Relaxed structures: WMo2Te6

Biaxial strain was applied to WMo2Te6 in the (001) plane. Positive strain is tensile. Indices refer to the conventional cell of the ordered crystal (C2/m). The atoms and the rest of the lattice relaxed, so that the only stress is the imposed one.

WMo2Te6 (C2/m), unstable to distortion according to a learned potential, relaxed in rVV10:
{"group": "C2/m", "cell": {"a": 14.76, "b": 3.57, "c": 10.784, "beta": 122.3}, "sites": [["Mo", "4i", 0.1336, 0.5, 0.2821], ["Te", "4i", 0.0144, 0, 0.7445], ["Te", "4i", 0.1702, 0.5, 0.0684], ["Te", "4i", 0.1875, 0.5, 0.5815], ["W", "2a", 0, 0, 0]]}

WMo2Te6 (C2/m), -1.2% biaxial strain in the (001) plane, relaxed in r2SCAN+rVV10:
{"group": "C2/m", "cell": {"a": 14.498, "b": 3.47, "c": 10.737, "beta": 122.14}, "sites": [["Mo", "4i", 0.1361, 0.5, 0.285], ["Te", "4i", 0.016, 0, 0.7509], ["Te", "4i", 0.171, 0.5, 0.0721], ["Te", "4i", 0.1853, 0.5, 0.5776], ["W", "2a", 0, 0, 0]]}

WMo2Te6 (C2/m), -1.2% biaxial strain in the (001) plane, relaxed in rVV10:
{"group": "C2/m", "cell": {"a": 14.586, "b": 3.527, "c": 10.81, "beta": 121.97}, "sites": [["Mo", "4i", 0.1342, 0.5, 0.2827], ["Te", "4i", 0.0172, 0, 0.7473], ["Te", "4i", 0.1727, 0.5, 0.0708], ["Te", "4i", 0.1848, 0.5, 0.5792], ["W", "2a", 0, 0, 0]]}

WMo2Te6 (C2/m), +1.2% biaxial strain in the (001) plane, relaxed in r2SCAN+rVV10:
{"group": "C2/m", "cell": {"a": 14.85, "b": 3.554, "c": 10.688, "beta": 122.93}, "sites": [["Mo", "4i", 0.1344, 0.5, 0.2827], ["Te", "4i", 0.0102, 0, 0.7446], ["Te", "4i", 0.1659, 0.5, 0.0669], ["Te", "4i", 0.1909, 0.5, 0.5822], ["W", "2a", 0, 0, 0]]}

WMo2Te6 (C2/m), +1.2% biaxial strain in the (001) plane, relaxed in rVV10:
{"group": "C2/m", "cell": {"a": 14.94, "b": 3.613, "c": 10.744, "beta": 122.48}, "sites": [["Mo", "4i", 0.1332, 0.5, 0.2816], ["Te", "4i", 0.0111, 0, 0.741], ["Te", "4i", 0.1671, 0.5, 0.0652], ["Te", "4i", 0.1906, 0.5, 0.5844], ["W", "2a", 0, 0, 0]]}

WMo2Te6 (C2/m), +2.4% biaxial strain in the (001) plane, relaxed in r2SCAN+rVV10:
{"group": "C2/m", "cell": {"a": 15.025, "b": 3.596, "c": 10.655, "beta": 123.15}, "sites": [["Mo", "4i", 0.1338, 0.5, 0.282], ["Te", "4i", 0.007, 0, 0.7411], ["Te", "4i", 0.1629, 0.5, 0.0637], ["Te", "4i", 0.194, 0.5, 0.5851], ["W", "2a", 0, 0, 0]]}

WMo2Te6 (C2/m), +2.4% biaxial strain in the (001) plane, relaxed in rVV10:
{"group": "C2/m", "cell": {"a": 15.118, "b": 3.656, "c": 10.661, "beta": 122.37}, "sites": [["Mo", "4i", 0.1326, 0.5, 0.2813], ["Te", "4i", 0.0073, 0, 0.7359], ["Te", "4i", 0.1633, 0.5, 0.0604], ["Te", "4i", 0.1943, 0.5, 0.5886], ["W", "2a", 0, 0, 0]]}

WMo2Te6 (C2/m), +2.4% biaxial strain in the (001) plane, other dimensions held, relaxed in r2SCAN+rVV10:
{"group": "C2/m", "cell": {"a": 15.026, "b": 3.596, "c": 10.796, "beta": 123.17}, "sites": [["Mo", "4i", 0.1348, 0.5, 0.2834], ["Te", "4i", 0.0084, 0, 0.7462], ["Te", "4i", 0.1636, 0.5, 0.0674], ["Te", "4i", 0.1927, 0.5, 0.5819], ["W", "2a", 0, 0, 0]]}

WMo2Te6 (C2/m), +2.4% biaxial strain in the (001) plane, other dimensions held, relaxed in rVV10:
{"group": "C2/m", "cell": {"a": 15.117, "b": 3.656, "c": 10.86, "beta": 122.92}, "sites": [["Mo", "4i", 0.1334, 0.5, 0.2815], ["Te", "4i", 0.0091, 0, 0.7426], ["Te", "4i", 0.1651, 0.5, 0.0657], ["Te", "4i", 0.1922, 0.5, 0.5838], ["W", "2a", 0, 0, 0]]}
